Monoclinic TaMo3Se2S4Te2 from first principles

This crystal was modelled from TaMo3Se6Te2 (Cm; itself made from MoSe2 by substitution) by replacing 66.7% of the Se by S in an ordered pattern.

r2SCAN+D3(BJ): meta-GGA DFT (our DFT code), gave the structure
HSE06+D3(BJ): hybrid DFT (our DFT code), at the r2SCAN+D3(BJ) geometry
rVV10: plane-wave DFT (our DFT code), relaxed for itself
HISS: hybrid DFT (our DFT code), at the r2SCAN+D3(BJ) geometry

Computing times, on virtual CPUs of a shared AMD EPYC server
Method | k-points | One run
r2SCAN+D3(BJ) (our DFT code) | 9×5×9 | 3.1 min on 2 CPUs
r2SCAN+D3(BJ) (VASP) | 9×5×9 | not given
rVV10 (our DFT code) | 9×5×9 | 2 min on 2 CPUs
r2SCAN (our DFT code) | 9×5×9 | 2.7 min on 4 CPUs
HSE06+D3(BJ) (our DFT code) | 9×5×9 | 2.5 min on 16 CPUs
HISS (our DFT code) | 9×5×9 | 2.2 min on 16 CPUs
One run is the wall time to compute the 12-atom cell from scratch, at fixed geometry with those k-points, plus any analysis of its bands, orbitals and charges, which differs between methods.

The formation energy's elemental references include the S8 molecule. HSE06+D3(BJ) tends to make a metal's bands too wide and its moments too large, so a GGA is often nearer to measurement. HISS tends to make a metal's bands too wide and its moments too large, so a GGA is often nearer to measurement. HISS is a doubly range-separated hybrid on PBE, with exact exchange only at middle range. The density of states is a broadened average over interpolated bands, and can be 20% or more from the value at the Fermi level itself.

The crystal is monoclinic, Cm (No. 8), with a = 26.787 Å, b = 3.291 Å, c = 5.749 Å, β = 98.9°. Its sites are Se 2a (0.5580, 0, 0.901), 2a (0.3094, 0, 0.001); S 2a (0.6786, 0, 0.990), 2a (0.4300, 0, 0.086), 2a (0.0668, 0, 0.412), 2a (0.8195, 0, 0.505); Mo 2a (0.1229, 0, 0.787), 2a (0.8738, 0, 0.208), 2a (0.3739, 0, 0.718); Te 2a (0.1992, 0, 0.516), 2a (0.9462, 0, 0.596); Ta 2a (0.6218, 0, 0.280).

Its r2SCAN+D3(BJ) energy of mixing from TaMo3Se6Te2 and TaMo3S6Te2 in the Cm structure is −8 meV/atom.

Method | Formation energy (eV/atom) | Volume per atom (Å³) | Density of states within 0.4 eV of E_F (states/eV per atom)
r2SCAN+D3(BJ) | −0.820 | 20.87 | 0.29
HSE06+D3(BJ) | n/a | n/a | 0.22
rVV10 | −0.698 | 21.71 | 0.33
HISS | n/a | n/a | 0.20

It has no band gap in r2SCAN+D3(BJ), and the states at the Fermi level are mainly Mo d and Ta d. It has none in HSE06+D3(BJ) or HISS either.